Computed properties of TiAg8 (I4/mmm)

This crystal was built from TiCu8 (I4/mmm) by replacing Cu by Ag.

How was it computed?
r2SCAN: meta-GGA DFT (our DFT code), gave the structure
HSE06: hybrid DFT (our DFT code), at the r2SCAN geometry
PBEsol: plane-wave DFT (our DFT code), relaxed for itself

Computing times, on virtual CPUs of a shared AMD EPYC server
Method | k-points | One run
r2SCAN (our DFT code) | 9×9×9 | 94 s on 2 CPUs
r2SCAN (VASP) | 9×9×9 | not given
PBEsol (our DFT code) | 9×9×9 | 59 s on 2 CPUs
r2SCAN (our DFT code, second run) | 9×9×9 | 86 s on 2 CPUs
HSE06 (our DFT code) | 9×9×9 | 2.9 min on 16 CPUs
HSEsol (our DFT code) | 9×9×9 | 6.8 min on 16 CPUs
PBEsol+DMFT (w2dynamics) | 10×10×10 | not given
One run is the wall time to compute the 9-atom cell from scratch, at fixed geometry with those k-points, plus any analysis of its bands, orbitals and charges, which differs between methods. DMFT's k-points and times are for primitive cells, which can have fewer atoms, and one run covers its bands and all the iterations of its loop.

r2SCAN tends to overstate a metal's moments. HSE06 tends to make a metal's bands too wide and its moments too large, so a GGA is often nearer to measurement. The density of states is a broadened average over interpolated bands, and can be 20% or more from the value at the Fermi level itself. Bulk TiAg8 was computed with parallel spins. At its relaxed geometry under PBEsol, the lower of two antiparallel starts ends within 15 meV per magnetic atom, so the true order is left open. That test may not hold for r2SCAN, which finds much larger moments. A review of the runs doubts the formation energy, spin moment per atom and density of states from HSE06 (our DFT code) and HSEsol (our DFT code), as the run may have ended in a false, metastable or unconverged electronic or spin state.

Where are the atoms?
{"space_group": "I4/mmm (No. 139)", "abc_angstrom": [8.732, 8.732, 4.094], "angles": [90, 90, 90], "sites": [["Ti", "2a", 0, 0, 0], ["Ag", "8h", 0.3343, 0.3343, 0], ["Ag", "8i", 0, 0.3326, 0]]}

What does the calculation predict?
Property | Method and value
Formation energy (eV/atom) | r2SCAN gives 0.082, PBEsol gives 0.066
Spin moment per atom (μB) | r2SCAN gives 0.21, HSE06 gives 0.23, PBEsol gives 0.14
Volume per atom (Å³) | r2SCAN gives 17.34, PBEsol gives 16.66
Density of states within 0.4 eV of E_F (states/eV per atom) | r2SCAN gives 0.54, HSE06 gives 0.39, PBEsol gives 0.70

It has no band gap in r2SCAN. It has none in HSE06 or HSEsol either. In VASP, r2SCAN gives a density of states within 0.4 eV of E_F of 0.61 states/eV per atom. Dynamical mean-field theory (PBEsol+DMFT in w2dynamics; U = 3.7 eV and J = 0.57 eV on Ti d) describes the paramagnet at 600 K. Such results depend on U and J. The paramagnet is a metal whose quasiparticles are damped, so its mass enhancement is rough. It has a mass enhancement of 1.8 and unscreened d moments of up to 1.2 μB.

What is known of its stability?
At 0 K, the machine-learned potential PET-OMat-S finds no imaginary vibration in a supercell of 72 atoms. In r2SCAN it is unstable against its elements.